Relaxed structures: Mo4SSe7

The amount of Sb in Mo4SSe7 was varied, by putting it in place of one Mo atom (site 1 of 4) in cells of 36 and 12 atoms. In each cell the atoms and the lattice relaxed.

Sb substituting for Mo (site 1 of 4) in Mo4SSe7 (P3m1), 8.33% Sb, relaxed in r2SCAN+D3(BJ) (VASP):
{"group": "P31m", "cell": {"a": 5.779, "c": 25.678}, "sites": [["Mo", "1a", 0, 0, 0.8759], ["Mo", "2b", "1/3", "2/3", 0.3705], ["Mo", "2b", "1/3", "2/3", 0.876], ["Mo", "3c", 0, 0.6667, 0.1277], ["Mo", "3c", 0, 0.6668, 0.624], ["S", "3c", 0, 0.6349, 0.3102], ["Sb", "1a", 0, 0, 0.3683], ["Se", "1a", 0, 0, 0.0636], ["Se", "1a", 0, 0, 0.1919], ["Se", "1a", 0, 0, 0.5597], ["Se", "1a", 0, 0, 0.6881], ["Se", "2b", "1/3", "2/3", 0.0636], ["Se", "2b", "1/3", "2/3", 0.1917], ["Se", "2b", "1/3", "2/3", 0.56], ["Se", "2b", "1/3", "2/3", 0.6881], ["Se", "3c", 0, 0.6381, 0.4371], ["Se", "3c", 0, 0.6667, 0.8119], ["Se", "3c", 0, 0.6667, 0.94]]}

Sb substituting for Mo (site 1 of 4) in Mo4SSe7 (P3m1), 8.33% Sb, relaxed in PBE+D3(BJ) (VASP):
{"group": "P31m", "cell": {"a": 5.738, "c": 25.118}, "sites": [["Mo", "1a", 0, 0, 0.124], ["Mo", "2b", "1/3", "2/3", 0.124], ["Mo", "2b", "1/3", "2/3", 0.6296], ["Mo", "3c", 0, 0.3331, 0.3761], ["Mo", "3c", 0, 0.3332, 0.8723], ["S", "3c", 0, 0.3675, 0.6919], ["Sb", "1a", 0, 0, 0.6319], ["Se", "1a", 0, 0, 0.3099], ["Se", "1a", 0, 0, 0.4426], ["Se", "1a", 0, 0, 0.8058], ["Se", "1a", 0, 0, 0.9385], ["Se", "2b", "1/3", "2/3", 0.3099], ["Se", "2b", "1/3", "2/3", 0.4422], ["Se", "2b", "1/3", "2/3", 0.8063], ["Se", "2b", "1/3", "2/3", 0.9385], ["Se", "3c", 0, 0.3333, 0.0578], ["Se", "3c", 0, 0.3333, 0.1902], ["Se", "3c", 0, 0.3627, 0.5605]]}

Sb substituting for Mo (site 1 of 4) in Mo4SSe7 (P3m1), 8.33% Sb, relaxed in rev-vdW-DF2 (CP2K):
{"group": "P31m", "cell": {"a": 5.84, "c": 25.943}, "sites": [["Mo", "1a", 0, 0, 0.8762], ["Mo", "2b", "1/3", "2/3", 0.3693], ["Mo", "2b", "1/3", "2/3", 0.8762], ["Mo", "3c", 0, 0.6669, 0.1283], ["Mo", "3c", 0, 0.6669, 0.6239], ["S", "3c", 0, 0.6251, 0.3087], ["Sb", "1a", 0, 0, 0.3682], ["Se", "1a", 0, 0, 0.0639], ["Se", "1a", 0, 0, 0.1931], ["Se", "1a", 0, 0, 0.5591], ["Se", "1a", 0, 0, 0.6884], ["Se", "2b", "1/3", "2/3", 0.0639], ["Se", "2b", "1/3", "2/3", 0.1926], ["Se", "2b", "1/3", "2/3", 0.5596], ["Se", "2b", "1/3", "2/3", 0.6884], ["Se", "3c", 0, 0.6316, 0.4371], ["Se", "3c", 0, 0.6667, 0.8117], ["Se", "3c", 0, 0.6667, 0.9406]]}

Sb substituting for Mo (site 1 of 4) in Mo4SSe7 (P3m1), 25% Sb, relaxed in r2SCAN+D3(BJ) (VASP):
12
Lattice="1.6831 -2.9152 0 1.6831 2.9152 0 0 0 26.1074" pbc="T T T"
Se 1.683 0.972 1.554
Mo 1.683 -0.972 3.188
Se 1.683 0.972 4.825
S 1.683 -0.972 7.914
Sb 1.683 0.972 9.641
Se 1.683 -0.972 11.603
Se 1.683 0.972 14.799
Mo 1.683 -0.972 16.435
Se 1.683 0.972 18.071
Se 1.683 -0.972 21.236
Mo 1.683 0.972 22.872
Se 1.683 -0.972 24.507

Sb substituting for Mo (site 1 of 4) in Mo4SSe7 (P3m1), 25% Sb, relaxed in PBE+D3(BJ) (VASP):
12
Lattice="1.6715 -2.8951 0 1.6715 2.8951 0 0 0 25.6254" pbc="T T T"
Se 1.671 0.965 1.468
Mo 1.671 -0.965 3.119
Se 1.671 0.965 4.773
S 1.671 -0.965 7.709
Sb 1.671 0.965 9.454
Se 1.671 -0.965 11.444
Se 1.671 0.965 14.491
Mo 1.671 -0.965 16.145
Se 1.671 0.965 17.798
Se 1.671 -0.965 20.798
Mo 1.671 0.965 22.451
Se 1.671 -0.965 24.103

Sb substituting for Mo (site 1 of 4) in Mo4SSe7 (P3m1), 25% Sb, relaxed in rev-vdW-DF2 (CP2K):
12
Lattice="1.7026 -2.9491 0 1.7026 2.9491 0 0 0 26.3832" pbc="T T T"
Se 1.703 0.983 1.586
Mo 1.703 -0.983 3.247
Se 1.703 0.983 4.908
S 1.703 -0.983 7.94
Sb 1.703 0.983 9.714
Se 1.703 -0.983 11.742
Se 1.703 0.983 14.942
Mo 1.703 -0.983 16.603
Se 1.703 0.983 18.265
Se 1.703 -0.983 21.457
Mo 1.703 0.983 23.118
Se 1.703 -0.983 24.779
